Trigonal Mo6NiTe8 from first principles

Mo6NiTe8 was modelled from Mo6MnSe8 (R-3) by replacing Mn by Ni, then replacing Se by Te.

How was it computed?
We optimised the atoms and lattice with plane-wave PBEsol in VASP, keeping the symmetry. For comparison we relaxed it with the machine-learned potential SevenNet-l3i5.

Computing times, on virtual CPUs of a shared server
Method | k-points | One run
PBEsol (VASP) | 5×5×5 | 3.4 min on 6 CPUs
SevenNet-l3i5 | n/a | under 1 s on 1 CPU
One run is the wall time to compute the 15-atom cell from scratch, at fixed geometry with those k-points, plus any analysis of its bands, orbitals and charges, which differs between methods.

A machine-learned potential finds that this structure, once disturbed, distorts and gains at least 35 meV per atom. The density of states is a broadened average over interpolated bands, and can be 20% or more from the value at the Fermi level itself. The properties listed below are for a state with no moment on Ni.

Where are the atoms?
data_Mo6NiTe8
_symmetry_space_group_name_H-M 'R-3'
_symmetry_Int_Tables_number 148
_cell_length_a 10.068
_cell_length_b 10.068
_cell_length_c 11.568
_cell_angle_alpha 90
_cell_angle_beta 90
_cell_angle_gamma 120
loop_
_atom_site_label
_atom_site_fract_x
_atom_site_fract_y
_atom_site_fract_z
Ni1 0 0 0
Te1 0.0405 0.3292 0.0788
Te2 0 0 0.2102
Mo1 0.1449 0.1644 0.4012

What does the calculation predict?
Formation energy (eV/atom): PBEsol gives −0.151, SevenNet-l3i5 gives −0.139
Volume per atom (Å³): PBEsol gives 22.57, SevenNet-l3i5 gives 23.29
Density of states within 0.4 eV of E_F (states/eV per atom): PBEsol gives 0.67

It has no band gap in PBEsol, and the states at the Fermi level are mainly Mo d and Ni d.

What is known of its stability?
At 0 K, SevenNet-l3i5 finds it unstable against strain.